Relaxed structures: ZrHfO4

In ZrHfO4, every Hf atom was replaced by Si, Ge or Nb. Each began in the structure of ZrHfO4, and the atoms and the lattice relaxed within its symmetry.

ZrHfO4 (R-3m), unstable to distortion according to a learned potential, relaxed in optB86b-vdW (VASP):
{"group": "R-3m", "cell": {"a": 3.586, "c": 17.565}, "sites": [["Hf", "3b", 0, 0, 0.5], ["O", "6c", 0, 0, 0.1258], ["O", "6c", 0, 0, 0.3758], ["Zr", "3a", 0, 0, 0]]}

ZrHfO4 (R-3m), unstable to distortion according to a learned potential, relaxed in LDA (SIESTA):
{"group": "R-3m", "cell": {"a": 3.55, "c": 17.38}, "sites": [["Hf", "3b", 0, 0, 0.5], ["O", "6c", 0, 0, 0.1258], ["O", "6c", 0, 0, 0.3758], ["Zr", "3a", 0, 0, 0]]}

ZrSiO4 (R-3m), unstable to distortion according to a learned potential, relaxed in optB86b-vdW (VASP):
{"group": "R-3m", "cell": {"a": 3.568, "c": 15.534}, "sites": [["O", "6c", 0, 0, 0.1371], ["O", "6c", 0, 0, 0.3844], ["Si", "3b", 0, 0, 0.5], ["Zr", "3a", 0, 0, 0]]}

ZrSiO4 (R-3m), unstable to distortion according to a learned potential, relaxed in LAK (VASP):
{"group": "R-3m", "cell": {"a": 3.625, "c": 15.247}, "sites": [["O", "6c", 0, 0, 0.1385], ["O", "6c", 0, 0, 0.3851], ["Si", "3b", 0, 0, 0.5], ["Zr", "3a", 0, 0, 0]]}

ZrSiO4 (R-3m), unstable to distortion according to a learned potential, relaxed in LDA (SIESTA):
{"group": "R-3m", "cell": {"a": 3.52, "c": 15.503}, "sites": [["O", "6c", 0, 0, 0.1369], ["O", "6c", 0, 0, 0.3842], ["Si", "3b", 0, 0, 0.5], ["Zr", "3a", 0, 0, 0]]}

ZrGeO4 (R-3m), unstable to distortion according to a learned potential, relaxed in optB86b-vdW (VASP):
{"group": "R-3m", "cell": {"a": 3.444, "c": 17.868}, "sites": [["Ge", "3b", 0, 0, 0.5], ["O", "6c", 0, 0, 0.1284], ["O", "6c", 0, 0, 0.3797], ["Zr", "3a", 0, 0, 0]]}

ZrGeO4 (R-3m), unstable to distortion according to a learned potential, relaxed in LAK (VASP):
{"group": "R-3m", "cell": {"a": 3.505, "c": 17.356}, "sites": [["Ge", "3b", 0, 0, 0.5], ["O", "6c", 0, 0, 0.1299], ["O", "6c", 0, 0, 0.3805], ["Zr", "3a", 0, 0, 0]]}

ZrGeO4 (R-3m), unstable to distortion according to a learned potential, relaxed in LDA (SIESTA):
{"group": "R-3m", "cell": {"a": 3.411, "c": 17.8}, "sites": [["Ge", "3b", 0, 0, 0.5], ["O", "6c", 0, 0, 0.1278], ["O", "6c", 0, 0, 0.3793], ["Zr", "3a", 0, 0, 0]]}

ZrNbO4 (R-3m), unstable to distortion according to a learned potential, relaxed in optB86b-vdW (VASP):
{"group": "R-3m", "cell": {"a": 3.571, "c": 17.353}, "sites": [["Nb", "3b", 0, 0, 0.5], ["O", "6c", 0, 0, 0.1281], ["O", "6c", 0, 0, 0.3766], ["Zr", "3a", 0, 0, 0]]}

ZrNbO4 (R-3m), unstable to distortion according to a learned potential, relaxed in LAK (VASP):
{"group": "R-3m", "cell": {"a": 3.609, "c": 17.732}, "sites": [["Nb", "3b", 0, 0, 0.5], ["O", "6c", 0, 0, 0.1264], ["O", "6c", 0, 0, 0.3757], ["Zr", "3a", 0, 0, 0]]}

ZrNbO4 (R-3m), unstable to distortion according to a learned potential, relaxed in LDA (SIESTA):
{"group": "R-3m", "cell": {"a": 3.535, "c": 17.199}, "sites": [["Nb", "3b", 0, 0, 0.5], ["O", "6c", 0, 0, 0.1281], ["O", "6c", 0, 0, 0.3767], ["Zr", "3a", 0, 0, 0]]}

ZrGeO4 (R-3m), held on the lattice of ZrHfO4, relaxed in r2SCAN (VASP):
{"group": "R-3m", "cell": {"a": 3.58, "c": 17.536}, "sites": [["Ge", "3b", 0, 0, 0.5], ["O", "6c", 0, 0, 0.1295], ["O", "6c", 0, 0, 0.3797], ["Zr", "3a", 0, 0, 0]]}

ZrGeO4 (R-3m), held on the lattice of ZrHfO4, relaxed in optB86b-vdW (VASP):
{"group": "R-3m", "cell": {"a": 3.586, "c": 17.565}, "sites": [["Ge", "3b", 0, 0, 0.5], ["O", "6c", 0, 0, 0.1291], ["O", "6c", 0, 0, 0.379], ["Zr", "3a", 0, 0, 0]]}

ZrGeO4 (R-3m), held on the lattice of ZrHfO4, relaxed in LAK (VASP):
{"group": "R-3m", "cell": {"a": 3.61, "c": 17.672}, "sites": [["Ge", "3b", 0, 0, 0.5], ["O", "6c", 0, 0, 0.1295], ["O", "6c", 0, 0, 0.3797], ["Zr", "3a", 0, 0, 0]]}

ZrGeO4 (R-3m), held on the lattice of ZrHfO4, relaxed in LDA (SIESTA):
{"group": "R-3m", "cell": {"a": 3.55, "c": 17.379}, "sites": [["Ge", "3b", 0, 0, 0.5], ["O", "6c", 0, 0, 0.1289], ["O", "6c", 0, 0, 0.3787], ["Zr", "3a", 0, 0, 0]]}
